Relaxed structures: BaCa5

Films of BaCa5 were cut with (010) or (100) faces. Each has the bulk's composition, and bare surfaces. Indices refer to the conventional cell of the ordered crystal (C2/m). On the cubic axes of the simpler crystal in which Ca and Ba aren't told apart, (010) is of the type {110} and (100) is of the type {111}. The in-plane lattice was held at the bulk's, and all atoms relaxed.

The (010) surface of BaCa5 (C2/m), 12.0 Å film, relaxed in PBE:
12
Lattice="6.8801 0.0393 0 -2.2019 6.5351 0 0 0 23.1812" pbc="T T F"
Ca 0 0 6.635
Ca 2.339 3.287 6.597
Ba 3.44 0.02 8.632
Ca -1.101 3.268 8.6
Ca 2.339 3.287 10.548
Ca 0 0 10.667
Ca -1.101 3.268 12.514
Ca 3.44 0.02 12.634
Ba 2.339 3.287 14.549
Ca 0 0 14.581
Ca -1.101 3.268 16.546
Ca 3.44 0.02 16.584

The (010) surface of BaCa5 (C2/m), 12.0 Å film, relaxed in r2SCAN:
12
Lattice="6.8908 0.1114 0 -2.137 6.569 0 0 0 23.1812" pbc="T T F"
Ca 2.377 3.34 6.505
Ca 0 0 6.552
Ba 3.445 0.056 8.618
Ca -1.069 3.285 8.559
Ca 2.377 3.34 10.533
Ca 0 0 10.679
Ca -1.069 3.285 12.503
Ca 3.445 0.056 12.648
Ca 0 0 14.623
Ba 2.377 3.34 14.563
Ca -1.069 3.285 16.63
Ca 3.445 0.056 16.677

The (100) surface of BaCa5 (C2/m), 9.8 Å film, relaxed in PBE:
18
Lattice="6.8801 0 0 0 12.0628 0 0 0 19.5368" pbc="T T F"
Ba 4.534 0 6.296
Ca 4.547 4.055 6.595
Ca 1.164 6.031 6.612
Ca 4.547 8.008 6.595
Ca 1.099 2.093 6.707
Ca 1.099 9.97 6.707
Ca 2.239 0 9.768
Ca 5.679 1.968 9.768
Ca 2.239 3.983 9.768
Ba 5.679 6.031 9.768
Ca 2.239 8.079 9.768
Ca 5.679 10.095 9.768
Ca 3.379 2.093 12.83
Ca 3.379 9.97 12.83
Ca 6.811 4.055 12.942
Ca 3.314 6.031 12.925
Ca 6.811 8.008 12.942
Ba 6.824 0 13.241

The (100) surface of BaCa5 (C2/m), 9.8 Å film, relaxed in r2SCAN:
18
Lattice="6.8904 0 0 0 12.2338 0 0 0 19.5368" pbc="T T F"
Ba 4.58 0 6.15
Ca 4.602 4.11 6.558
Ca 1.219 6.117 6.574
Ca 4.602 8.123 6.558
Ca 1.143 2.133 6.678
Ca 1.143 10.101 6.678
Ca 2.242 0 9.768
Ca 5.688 1.979 9.768
Ca 2.242 4.033 9.768
Ba 5.688 6.117 9.768
Ca 2.242 8.201 9.768
Ca 5.688 10.255 9.768
Ca 3.342 2.133 12.858
Ca 3.342 10.101 12.858
Ca 6.774 4.11 12.979
Ca 3.266 6.117 12.963
Ca 6.774 8.123 12.979
Ba 6.795 0 13.387
